Relaxed structures: Mg3PdAl3Ge2

Films of Mg3PdAl3Ge2 with (10-10) faces were cut to different thicknesses. Each has the bulk's composition, and bare surfaces. Indices refer to the conventional cell of the ordered crystal (P-62m). The in-plane lattice was held at the bulk's, and all atoms relaxed.

The (10-10) surface of Mg3PdAl3Ge2 (P-62m), 5.8 Å film, relaxed in r2SCAN:
9
Lattice="6.7333 0 0 0 4.0158 0 0 0 17.7115" pbc="T T F"
Mg 1.798 0 6.664
Ge 0.013 2.008 6.682
Al 4.338 2.008 7.496
Pd 3.421 0 8.856
Mg 6.198 0 8.856
Al 1.65 2.008 8.856
Al 4.338 2.008 10.215
Mg 1.798 0 11.048
Ge 0.013 2.008 11.03

The (10-10) surface of Mg3PdAl3Ge2 (P-62m), 5.8 Å film, relaxed in PBEsol:
9
Lattice="6.7422 0 0 0 3.994 0 0 0 17.7115" pbc="T T F"
Mg 1.837 0 6.647
Ge 0.01 1.997 6.687
Al 4.328 1.997 7.479
Pd 3.415 0 8.856
Mg 6.188 0 8.856
Al 1.644 1.997 8.856
Al 4.328 1.997 10.232
Ge 0.01 1.997 11.024
Mg 1.837 0 11.065

The (10-10) surface of Mg3PdAl3Ge2 (P-62m), 11.7 Å film, relaxed in r2SCAN:
18
Lattice="6.7333 0 0 0 4.0158 0 0 0 23.5504" pbc="T T F"
Mg 1.773 0 6.647
Ge 0.015 2.008 6.797
Al 4.33 2.008 7.498
Pd 3.391 0 8.761
Mg 6.145 0 8.837
Al 1.68 2.008 8.842
Al 4.19 2.008 10.248
Ge 0.007 2.008 10.864
Mg 2.035 0 11.148
Mg 5.401 0 12.402
Ge 3.374 2.008 12.687
Al 0.823 2.008 13.302
Mg 2.779 0 14.714
Al 5.047 2.008 14.709
Pd 0.024 0 14.79
Al 0.964 2.008 16.052
Ge 3.382 2.008 16.753
Mg 5.14 0 16.903

The (10-10) surface of Mg3PdAl3Ge2 (P-62m), 11.7 Å film, relaxed in PBEsol:
18
Lattice="6.7422 0 0 0 3.994 0 0 0 23.5504" pbc="T T F"
Mg 1.818 0 6.629
Ge 0.015 1.997 6.791
Al 4.305 1.997 7.462
Pd 3.391 0 8.778
Mg 6.142 0 8.835
Al 1.677 1.997 8.843
Al 4.201 1.997 10.247
Ge 0.011 1.997 10.862
Mg 2.037 0 11.165
Mg 5.408 0 12.385
Ge 3.382 1.997 12.688
Al 0.83 1.997 13.303
Mg 2.771 0 14.716
Al 5.048 1.997 14.707
Pd 0.02 0 14.772
Al 0.934 1.997 16.088
Ge 3.386 1.997 16.76
Mg 5.189 0 16.921

The (10-10) surface of Mg3PdAl3Ge2 (P-62m), 17.5 Å film, relaxed in r2SCAN:
27
Lattice="6.7333 0 0 0 4.0158 0 0 0 29.3892" pbc="T T F"
Mg 1.774 0 6.649
Ge 0.016 2.008 6.788
Al 4.324 2.008 7.5
Pd 3.391 0 8.79
Mg 6.151 0 8.826
Al 1.684 2.008 8.835
Al 4.201 2.008 10.26
Ge 0.007 2.008 10.834
Mg 2.011 0 11.179
Mg 5.388 0 12.351
Ge 3.362 2.008 12.721
Al 0.822 2.008 13.274
Pd 0.003 0 14.695
Mg 2.715 0 14.695
Al 5.087 2.008 14.695
Al 0.822 2.008 16.115
Ge 3.362 2.008 16.668
Mg 5.388 0 17.038
Mg 2.011 0 18.21
Ge 0.007 2.008 18.555
Al 4.201 2.008 19.13
Pd 3.391 0 20.599
Mg 6.151 0 20.563
Al 1.684 2.008 20.554
Al 4.324 2.008 21.889
Ge 0.016 2.008 22.601
Mg 1.774 0 22.74

The (10-10) surface of Mg3PdAl3Ge2 (P-62m), 17.5 Å film, relaxed in PBEsol:
27
Lattice="6.7422 0 0 0 3.994 0 0 0 29.3892" pbc="T T F"
Mg 1.828 0 6.624
Ge 0.017 1.997 6.77
Al 4.296 1.997 7.454
Pd 3.395 0 8.805
Mg 6.147 0 8.813
Al 1.688 1.997 8.828
Al 4.21 1.997 10.248
Ge 0.008 1.997 10.827
Mg 2.01 0 11.173
Mg 5.397 0 12.34
Ge 3.366 1.997 12.719
Al 0.819 1.997 13.269
Mg 2.712 0 14.695
Pd 6.74 0 14.695
Al 5.088 1.997 14.695
Al 0.819 1.997 16.12
Ge 3.366 1.997 16.67
Mg 5.397 0 17.049
Mg 2.01 0 18.216
Ge 0.008 1.997 18.562
Al 4.21 1.997 19.141
Pd 3.395 0 20.584
Mg 6.147 0 20.576
Al 1.688 1.997 20.561
Al 4.296 1.997 21.935
Ge 0.017 1.997 22.619
Mg 1.828 0 22.766
